Relaxed structures: CaLaS2

The outermost plane of Ca on both faces of a (110) film of CaLaS2 was replaced by Mg, Sr or Pb. The film has 16 atoms in its cell. They relaxed, at the in-plane lattice that an earlier step gave it.

A (110) film of CaLaS2, about 12 Å thick ({100} on the underlying cubic axes), relaxed in PBEsol (Quantum ESPRESSO):
16
Lattice="5.7449 0 0 0 5.7284 0 0 0 21.5929" pbc="T T F"
S 2.872 2.864 6.391
S 0 0 6.525
La 2.872 0 6.62
Ca 0 2.864 6.675
Ca 0 0 9.383
S 2.872 0 9.352
S 0 2.864 9.398
La 2.872 2.864 9.388
S 0 0 12.195
La 2.872 0 12.205
Ca 0 2.864 12.21
S 2.872 2.864 12.24
Ca 0 0 14.918
La 2.872 2.864 14.973
S 0 2.864 15.068
S 2.872 0 15.202

A (110) film of CaLaS2, about 12 Å thick ({100} on the underlying cubic axes), relaxed in PBEsol+SOC (our DFT code):
16
Lattice="5.7449 0 0 0 5.7284 0 0 0 21.5929" pbc="T T F"
S 2.872 2.864 6.393
S 0 0 6.525
La 2.872 0 6.618
Ca 0 2.864 6.676
Ca 0 0 9.382
S 2.872 0 9.352
S 0 2.864 9.398
La 2.872 2.864 9.388
S 0 0 12.195
La 2.872 0 12.205
Ca 0 2.864 12.211
S 2.872 2.864 12.241
Ca 0 0 14.917
La 2.872 2.864 14.974
S 0 2.864 15.068
S 2.872 0 15.2

A (110) film of CaLaS2, about 12 Å thick ({100} on the underlying cubic axes), relaxed in r2SCAN (our DFT code):
16
Lattice="5.7449 0 0 0 5.7284 0 0 0 21.5929" pbc="T T F"
S 2.872 2.864 6.309
S 0 0 6.463
La 2.872 0 6.555
Ca 0 2.864 6.605
S 2.872 0 9.33
Ca 0 0 9.363
S 0 2.864 9.371
La 2.872 2.864 9.366
S 0 0 12.222
La 2.872 0 12.227
Ca 0 2.864 12.23
S 2.872 2.864 12.263
Ca 0 0 14.988
La 2.872 2.864 15.038
S 0 2.864 15.13
S 2.872 0 15.284

A (110) film of CaLaS2, about 12 Å thick ({100} on the underlying cubic axes), with Mg for the outermost Ca, relaxed in PBEsol (Quantum ESPRESSO):
16
Lattice="5.7449 0 0 0 5.7284 0 0 0 21.8082" pbc="T T F"
S 2.872 2.864 6.55
S 0 0 6.663
La 2.872 0 6.699
Mg 0 2.864 6.946
S 2.872 0 9.441
Ca 0 0 9.481
S 0 2.864 9.476
La 2.872 2.864 9.502
S 0 0 12.332
La 2.872 0 12.306
Ca 0 2.864 12.327
S 2.872 2.864 12.367
Mg 0 0 14.862
S 0 2.864 15.145
La 2.872 2.864 15.109
S 2.872 0 15.258

A (110) film of CaLaS2, about 12 Å thick ({100} on the underlying cubic axes), with Mg for the outermost Ca, relaxed in PBEsol+SOC (our DFT code):
16
Lattice="5.7449 0 0 0 5.7284 0 0 0 21.8082" pbc="T T F"
S 2.872 2.864 6.552
S 0 0 6.664
La 2.872 0 6.698
Mg 0 2.864 6.948
S 2.872 0 9.441
Ca 0 0 9.481
S 0 2.864 9.477
La 2.872 2.864 9.502
S 0 0 12.332
La 2.872 0 12.306
Ca 0 2.864 12.327
S 2.872 2.864 12.367
Mg 0 0 14.861
S 0 2.864 15.144
La 2.872 2.864 15.11
S 2.872 0 15.256

A (110) film of CaLaS2, about 12 Å thick ({100} on the underlying cubic axes), with Mg for the outermost Ca, relaxed in r2SCAN (our DFT code):
16
Lattice="5.7449 0 0 0 5.7284 0 0 0 21.8082" pbc="T T F"
S 2.872 2.864 6.481
S 0 0 6.614
La 2.872 0 6.64
Mg 0 2.864 6.903
S 2.872 0 9.418
S 0 2.864 9.433
Ca 0 0 9.468
La 2.872 2.864 9.489
La 2.872 0 12.319
Ca 0 2.864 12.34
S 0 0 12.375
S 2.872 2.864 12.39
Mg 0 0 14.906
S 0 2.864 15.194
La 2.872 2.864 15.168
S 2.872 0 15.327

A (110) film of CaLaS2, about 12 Å thick ({100} on the underlying cubic axes), with Sr for the outermost Ca, relaxed in PBEsol (Quantum ESPRESSO):
16
Lattice="5.7449 0 0 0 5.7284 0 0 0 21.8082" pbc="T T F"
S 2.872 2.864 6.468
S 0 0 6.609
Sr 0 2.864 6.643
La 2.872 0 6.723
Ca 0 0 9.484
S 2.872 0 9.46
S 0 2.864 9.523
La 2.872 2.864 9.494
S 0 0 12.285
La 2.872 0 12.314
Ca 0 2.864 12.324
S 2.872 2.864 12.348
La 2.872 2.864 15.085
Sr 0 0 15.165
S 0 2.864 15.199
S 2.872 0 15.34

A (110) film of CaLaS2, about 12 Å thick ({100} on the underlying cubic axes), with Sr for the outermost Ca, relaxed in PBEsol+SOC (our DFT code):
16
Lattice="5.7449 0 0 0 5.7284 0 0 0 21.8082" pbc="T T F"
S 2.872 2.864 6.47
S 0 0 6.609
Sr 0 2.864 6.643
La 2.872 0 6.723
Ca 0 0 9.484
S 2.872 0 9.46
S 0 2.864 9.524
La 2.872 2.864 9.494
S 0 0 12.284
La 2.872 0 12.314
Ca 0 2.864 12.324
S 2.872 2.864 12.348
La 2.872 2.864 15.085
Sr 0 0 15.165
S 0 2.864 15.199
S 2.872 0 15.338

A (110) film of CaLaS2, about 12 Å thick ({100} on the underlying cubic axes), with Sr for the outermost Ca, relaxed in r2SCAN (our DFT code):
16
Lattice="5.7449 0 0 0 5.7284 0 0 0 21.8082" pbc="T T F"
S 2.872 2.864 6.374
S 0 0 6.547
Sr 0 2.864 6.565
La 2.872 0 6.659
S 2.872 0 9.438
Ca 0 0 9.465
S 0 2.864 9.499
La 2.872 2.864 9.471
S 0 0 12.309
La 2.872 0 12.337
Ca 0 2.864 12.343
S 2.872 2.864 12.37
La 2.872 2.864 15.149
Sr 0 0 15.243
S 0 2.864 15.261
S 2.872 0 15.434

A (110) film of CaLaS2, about 12 Å thick ({100} on the underlying cubic axes), with Pb for the outermost Ca, relaxed in PBEsol (Quantum ESPRESSO):
16
Lattice="5.7449 0 0 0 5.7284 0 0 0 21.8082" pbc="T T F"
S 2.872 2.864 6.526
S 0 0 6.67
La 2.872 0 6.742
Pb 0 2.864 6.668
Ca 0 0 9.484
S 2.872 0 9.464
S 0 2.864 9.462
La 2.872 2.864 9.496
S 0 0 12.346
La 2.872 0 12.312
Ca 0 2.864 12.324
S 2.872 2.864 12.344
Pb 0 0 15.14
S 0 2.864 15.139
La 2.872 2.864 15.066
S 2.872 0 15.283

A (110) film of CaLaS2, about 12 Å thick ({100} on the underlying cubic axes), with Pb for the outermost Ca, relaxed in PBEsol+SOC (our DFT code):
16
Lattice="5.7449 0 0 0 5.7284 0 0 0 21.8082" pbc="T T F"
Pb 0 2.864 6.503
S 2.872 2.864 6.537
S 0 0 6.666
La 2.872 0 6.716
Ca 0 0 9.482
S 2.872 0 9.454
S 0 2.864 9.481
La 2.872 2.864 9.488
S 0 0 12.327
La 2.872 0 12.32
Ca 0 2.864 12.326
S 2.872 2.864 12.355
S 0 2.864 15.142
La 2.872 2.864 15.092
Pb 0 0 15.305
S 2.872 0 15.271

A (110) film of CaLaS2, about 12 Å thick ({100} on the underlying cubic axes), with Pb for the outermost Ca, relaxed in r2SCAN (our DFT code):
16
Lattice="5.7449 0 0 0 5.7284 0 0 0 21.8082" pbc="T T F"
S 2.872 2.864 6.438
Pb 0 2.864 6.513
S 0 0 6.594
La 2.872 0 6.664
S 2.872 0 9.434
Ca 0 0 9.457
S 0 2.864 9.458
La 2.872 2.864 9.474
La 2.872 0 12.334
S 0 0 12.35
Ca 0 2.864 12.351
S 2.872 2.864 12.374
La 2.872 2.864 15.144
S 0 2.864 15.214
Pb 0 0 15.295
S 2.872 0 15.371
